Relaxed structures: HfTiO4

One point defect at a time was put into HfTiO4: O vacancy (next to 1 Hf and 2 Ti); Ti vacancy; Hf vacancy. The perfect cell has 30 atoms. Its lattice was held, and the atoms relaxed.

A neutral O vacancy (next to 1 Hf and 2 Ti) in HfTiO4 (I-4m2), 30-atom cell, spin-polarized, relaxed in PBEsol (VASP):
29
Lattice="-1.939 5.817 -5.0128 5.817 1.939 -5.0128 -5.817 -1.939 -5.0128" pbc="T T T"
Hf -1.91 3.894 -12.523
O -3.863 3.873 -12.026
O 0.074 3.875 -11.923
O -5.829 3.876 -10.418
O -1.981 3.924 -10.403
Ti -3.948 3.918 -10.049
Ti -0.187 3.865 -9.963
O -3.878 1.939 -9.669
O 0.079 5.773 -9.655
O 0.004 1.957 -9.636
O 0 0 -8.055
O -3.882 3.893 -8.076
O -0.047 3.864 -8.008
Hf -3.878 1.939 -7.65
Hf -0.029 1.923 -7.51
Hf 0.008 5.813 -7.528
O 1.924 1.944 -7.013
O -2.013 1.942 -6.91
O 0.042 1.893 -5.391
O 3.89 1.941 -5.406
Ti 2.009 1.899 -5.036
Ti -1.752 1.952 -4.951
O -2.018 0.044 -4.643
O -1.943 3.86 -4.624
O 1.943 1.924 -3.063
O -1.892 1.953 -2.996
Hf -1.947 0.004 -2.516
O 0 0 -1.995
Ti 0 0 -0.022

A neutral Ti vacancy in HfTiO4 (I-4m2), 30-atom cell, relaxed in PBEsol (VASP):
{"group": "I-4", "cell": {"a": 8.671, "c": 10.026}, "sites": [["Hf", "2d", 0, 0.5, 0.75], ["Hf", "8g", 0.0868, 0.806, 0.2349], ["O", "4e", 0, 0, 0.1783], ["O", "4f", 0, 0.5, 0.5088], ["O", "8g", 0.0462, 0.723, 0.0226], ["O", "8g", 0.0749, 0.2898, 0.6963], ["O", "8g", 0.1045, 0.7936, 0.4513], ["O", "8g", 0.1169, 0.2731, 0.3032], ["Ti", "8g", 0.0952, 0.2825, 0.5014]]}

A neutral Hf vacancy in HfTiO4 (I-4m2), 30-atom cell, spin-polarized, relaxed in PBEsol (VASP):
{"group": "I-4", "cell": {"a": 8.671, "c": 10.026}, "sites": [["Hf", "8g", 0.1062, 0.8011, 0.253], ["O", "4e", 0, 0, 0.1972], ["O", "4f", 0, 0.5, 0.0096], ["O", "8g", 0.0952, 0.7961, 0.4683], ["O", "8g", 0.0999, 0.2964, 0.2978], ["O", "8g", 0.1014, 0.8028, 0.038], ["O", "8g", 0.1026, 0.3043, 0.6843], ["Ti", "2a", 0, 0, 0], ["Ti", "8g", 0.1077, 0.2959, 0.5065]]}
